Crystal record: Ti2Au2In3Ga (Fmmm)

This crystal was built from TiAuAl2 (P4/mmm) by replacing Al by In, then replacing 25% of the In by Ga in an ordered pattern.

How was it computed?
The DFT code relaxed the cell in r2SCAN, with the DFT code's soft PAW datasets, plane waves to 500 eV, Gaussian smearing of 0.1 eV. A copy was also relaxed with the hybrid HSE06 and PBEsol.

Computing times, on virtual CPUs of a shared AMD EPYC server
Method | k-points | One run
r2SCAN | 8×8×8 | 88 s on 1 CPU
PBEsol | 8×8×8 | 57 s on 1 CPU
r2SCAN+SOC | 8×8×8 | 67 s on 4 CPUs
HSE06 | 7×7×7 | 53 s on 8 CPUs
One run is the wall time to compute the 8-atom cell from scratch, at fixed geometry with those k-points, plus any analysis of its bands, orbitals and charges, which differs between methods.

HSE06 tends to make a metal's bands too wide and its moments too large, so a GGA is often nearer to measurement. The density of states is a broadened average over interpolated bands, and can be 20% or more from the value at the Fermi level itself.

Where are the atoms?
data_Ti2Au2In3Ga
_symmetry_space_group_name_H-M 'Fmmm'
_symmetry_Int_Tables_number 69
_cell_length_a 8.103
_cell_length_b 8.427
_cell_length_c 8.614
_cell_angle_alpha 90
_cell_angle_beta 90
_cell_angle_gamma 90
loop_
_atom_site_label
_atom_site_fract_x
_atom_site_fract_y
_atom_site_fract_z
Ga1 0 0 0
In1 0 0 0.5
In2 0 0.25 0.25
Ti1 0.25 0.25 0
Au1 0.25 0 0.25

What does the calculation predict?
Formation energy (eV/atom): r2SCAN gives −0.294, HSE06 gives −0.261, PBEsol gives −0.295
Volume per atom (Å³): r2SCAN gives 18.38, HSE06 gives 18.37, PBEsol gives 18.00
Bulk modulus (GPa): HSE06 gives 112, PBEsol gives 116
Density of states within 0.4 eV of E_F (states/eV per atom): r2SCAN gives 0.51, HSE06 gives 0.44, PBEsol gives 0.53
Shear modulus (GPa): HSE06 gives 44, PBEsol gives 47
Debye temperature from elasticity (K): HSE06 gives 263, PBEsol gives 271

It has no band gap in r2SCAN, and the states at the Fermi level are mainly Ti d. It has none in HSE06 either.

What is known of its stability?
At 0 K, r2SCAN finds no imaginary vibration at the zone centre. Its r2SCAN energy of mixing from TiAuIn2 and TiAuGa2 in the P4/mmm structure is +26 meV/atom.